Crystal record: BaSeI (Immm)

This crystal was derived from BaSBr (Immm) by replacing S by Se, then replacing Br by I.

Structure relaxed by HSE06 in the program VASP. Relaxed separately: r2SCAN (VASP) and the machine-learned potential PET-MAD-S 1.6.

Computing times, on virtual CPUs of a shared AMD EPYC server
Method | k-points | One run
HSE06 (VASP) | 4×4×4 | not given
r2SCAN (VASP) | 6×6×6 | not given
TASK (GPAW) | 6×6×6 | 20 min on 2 CPUs
DD-r2SCANH (VASP) | 3×3×3 | not given
PET-MAD-S 1.6 | n/a | under 1 s on 1 CPU
One run is the wall time to compute the 6-atom cell from scratch, at fixed geometry with those k-points, plus any analysis of its bands, orbitals and charges, which differs between methods. One run of DD-r2SCANH (VASP) leaves out the run for its permittivity. Semilocal runs correct the energies, forces and stresses of HSE06 (VASP) for a coarse k-mesh, and a single run's time leaves them out.

Spin-orbit coupling is left out of the properties listed below, though the crystal holds I. The formation energy's elemental references include the I2 molecule. The HSE06 k-mesh is coarse, which can put its gap about 0.05 eV off.

data_BaSeI
_symmetry_space_group_name_H-M 'Immm'
_symmetry_Int_Tables_number 71
_cell_length_a 4.667
_cell_length_b 6.827
_cell_length_c 15.706
_cell_angle_alpha 90
_cell_angle_beta 90
_cell_angle_gamma 90
loop_
_atom_site_label
_atom_site_fract_x
_atom_site_fract_y
_atom_site_fract_z
Se1 0 0.3253 0
I1 0.5 0 0.2008
Ba1 0 0 0.367

Ba has 4 I at 3.50 to 3.58 and 4 Se at 3.35 Å.

Band gap (eV): HSE06 gives 3.18, r2SCAN gives 2.43
Formation energy (eV/atom): HSE06 gives −1.845, r2SCAN gives −1.939, PET-MAD-S 1.6 gives −1.957
Volume per atom (Å³): HSE06 gives 41.71, r2SCAN gives 41.59, PET-MAD-S 1.6 gives 41.58
Bulk modulus (GPa): PET-MAD-S 1.6 gives 18
Harmonic-mean electron mass (m_e): r2SCAN gives 0.854
Shear modulus (GPa): PET-MAD-S 1.6 gives 8

In HSE06 the gap is nearly direct; the valence edge is mainly Se p; the conduction edge is mainly Se p.

At 0 K, PBEsol in the program GPAW finds no imaginary vibration at the zone centre.